Tetragonal Ag4TiSe4 from first principles

This crystal was built from Ag4TiS4 (I-42m; itself made from Cu4TiS4 by substitution) by replacing S by Se.

Method
VASP relaxed the cell in PBEsol, with PBE PAW potentials (Ti_sv, Se, Ag), a 450 eV cutoff, Gaussian smearing of 0.02 eV. That geometry also served for the hybrid r2SCANh (VASP). A copy was also relaxed with the machine-learned potential PET-MAD-S 1.6.

Computing times, on virtual CPUs of a shared server
Method | k-points | One run
PBEsol (VASP) | 5×5×5 | 3.1 min on 1 CPU
r2SCANh (VASP) | 3×3×3 | 21 min on 8 CPUs
PET-MAD-S 1.6 | n/a | under 1 s on 1 CPU
One run is the wall time to compute the 9-atom cell from scratch, at fixed geometry with those k-points, plus any analysis of its bands, orbitals and charges, which differs between methods.

The r2SCANh k-mesh misses a band edge, which was reached by a step of 0.27 eV along the PBEsol bands.

Properties
Property | PBEsol | r2SCANh | PET-MAD-S 1.6
Band gap (eV) | 0.96 | 2.04 | n/a
Formation energy (eV/atom) | −0.380 | n/a | −0.487
Volume per atom (Å³) | 23.84 | n/a | 25.04
Bulk modulus (GPa) | n/a | n/a | 44

In PBEsol the gap is indirect; the valence edge is mainly Se p and Ag d; the conduction edge is mainly Ag s and Se s.

Stability
At 0 K, PET-MAD-S 1.6 finds no imaginary vibration in a supercell of 72 atoms.

Structure
The crystal is tetragonal (I-42m). Its primitive cell in extended XYZ format, in Å:
9
Lattice="-3.0401 3.0401 5.8051 3.0401 -3.0401 5.8051 3.0401 3.0401 -5.8051" pbc="T T T"
Se -1.621 1.621 7.233
Se 1.621 1.621 4.377
Se 1.419 1.419 -1.428
Se 1.621 -1.621 7.233
Ti 0 0 0
Ag 0 3.04 0
Ag 3.04 0 0
Ag 0 0 3.058
Ag 0 0 8.553